Relaxed structures: CsRbPt3S4

The Rb and Cs atoms of CsRbPt3S4 were arranged in different patterns on the sites that they share. All patterns used one cell of 18 atoms with 4 of these sites, and the atoms and the lattice relaxed.

CsRbPt3S4 (Fmm2), relaxed in r2SCAN (VASP):
{"group": "Fmm2", "cell": {"a": 6.44, "b": 10.948, "c": 13.542}, "sites": [["Cs", "4a", 0, 0, 0.3427], ["Pt", "4a", 0, 0, 0.002], ["Pt", "8b", 0.25, 0.25, 0.0011], ["Rb", "4a", 0, 0, 0.6482], ["S", "8c", 0, 0.167, 0.8923], ["S", "8c", 0, 0.1689, 0.1102]]}

CsRbPt3S4 (Cmmm), relaxed in PBEsol (GPAW):
{"group": "Cmmm", "cell": {"a": 10.865, "b": 13.258, "c": 6.399}, "sites": [["Cs", "4i", 0, 0.1558, 0], ["Pt", "2b", 0, 0.5, 0], ["Pt", "2d", 0, 0, 0.5], ["Pt", "8o", 0.2492, 0.5, 0.2507], ["Rb", "4j", 0, 0.3508, 0.5], ["S", "8p", 0.1682, 0.3892, 0], ["S", "8q", 0.1681, 0.1111, 0.5]]}

CsRbPt3S4 (Cmcm), relaxed in PBEsol (GPAW):
{"group": "Cmcm", "cell": {"a": 10.864, "b": 13.265, "c": 6.4}, "sites": [["Cs", "4c", 0, 0.4061, 0.25], ["Pt", "4c", 0, 0.2502, 0.75], ["Pt", "8d", 0.25, 0.25, 0], ["Rb", "4c", 0, 0.1013, 0.25], ["S", "8g", 0.1675, 0.139, 0.75], ["S", "8g", 0.1688, 0.3608, 0.75]]}
